Orthorhombic Ge2SnO4 from first principles

This crystal was derived from Cd2SnO4 (Pbam) by replacing Cd by Mg, then replacing Mg by Ge.

Method
Structure relaxed by PBEsol in the program VASP.

Computing times, on virtual CPUs of a shared server
Method | k-points | One run
PBEsol (VASP) | 7×4×11 | 3.2 min on 8 CPUs
One run is the wall time to compute the 14-atom cell from scratch, at fixed geometry with those k-points, plus any analysis of its bands, orbitals and charges, which differs between methods.

The cell's proportions changed by 52% as it relaxed.

Structure
{"space_group": "Pbam (No. 55)", "abc_angstrom": [7.213, 8.999, 3.115], "angles": [90, 90, 90], "sites": [["O", "4g", 0.2789, 0.3496, 0], ["O", "4h", 0.1211, 0.1176, 0.5], ["Ge", "4h", 0.1071, 0.3369, 0.5], ["Sn", "2a", 0, 0, 0]]}

Sn has 6 O at 2.08 to 2.09 Å; Ge has 3 O at 1.98 to 1.99 Å.

Properties
Property | PBEsol
Band gap (eV) | 1.40
Formation energy (eV/atom) | −1.398
Volume per atom (Å³) | 14.44
Harmonic-mean electron mass (m_e) | 0.495
Harmonic-mean hole mass (m_e) | 1.07

In PBEsol the gap is indirect; the valence edge is mainly Ge s and O p; the conduction edge is mainly Sn s and O p. The machine-learned potential MACE-MPA-0 has no result, as it relaxes the crystal to another structure.